FeNi3B4 (Pm)

The starting structure is that of NiB (Cmcm), with 1/4 of the Ni replaced by Fe in one ordered arrangement.

How was it computed?
The DFT code relaxed the cell in PBEsol, with the DFT code's soft PAW datasets, plane waves to 420 eV, Gaussian smearing of 0.1 eV. That geometry also served for r2SCAN. A copy was also relaxed with the machine-learned potential MACE-MPA-0.

Computing times, on virtual CPUs of a shared Intel Xeon (Granite Rapids) server
Method | k-points | One run
PBEsol | 11×13×8 | 2.1 min on 6 CPUs
r2SCAN | 11×13×8 | 2.8 min on 6 CPUs
MACE-MPA-0 | n/a | under 1 s on 1 CPU
One run is the wall time to compute the 8-atom cell from scratch, at fixed geometry with those k-points, plus any analysis of its bands, orbitals and charges, which differs between methods.

The density of states is a broadened average over interpolated bands, and can be 20% or more from the value at the Fermi level itself. Bulk FeNi3B4 was computed with parallel spins. At its relaxed geometry under PBEsol, the lower of two antiparallel starts ends within 15 meV per magnetic atom, so the true order is left open.

Where are the atoms?
The crystal is monoclinic (Pm). Its primitive cell in POSCAR format:
FeNi3B4
1.0
0 -1.2171 3.7107
2.9636 0 0
0 5.6618 0.0023
B Fe Ni
4 1 3
Direct
0.651 0.5 0.7913
0.8493 0 0.7173
0.1388 0.5 0.2795
0.3586 0 0.2125
0.7897 0 0.0723
0.2198 0.5 0.9256
0.2772 0 0.5703
0.7155 0.5 0.4311

What does the calculation predict?
Formation energy (eV/atom): PBEsol gives −0.360, MACE-MPA-0 gives −0.259
Spin moment per atom (μB): PBEsol gives 0.07, r2SCAN gives 0.19
Volume per atom (Å³): PBEsol gives 7.78, MACE-MPA-0 gives 7.90
Bulk modulus (GPa): MACE-MPA-0 gives 247
Density of states at E_F (states/eV per atom): PBEsol gives 0.43, r2SCAN gives 0.34

It has no band gap in PBEsol, and the states at the Fermi level are mainly Fe d and Ni d.

What is known of its stability?
At 0 K, MACE-MPA-0 finds no imaginary vibration in a supercell of 32 atoms.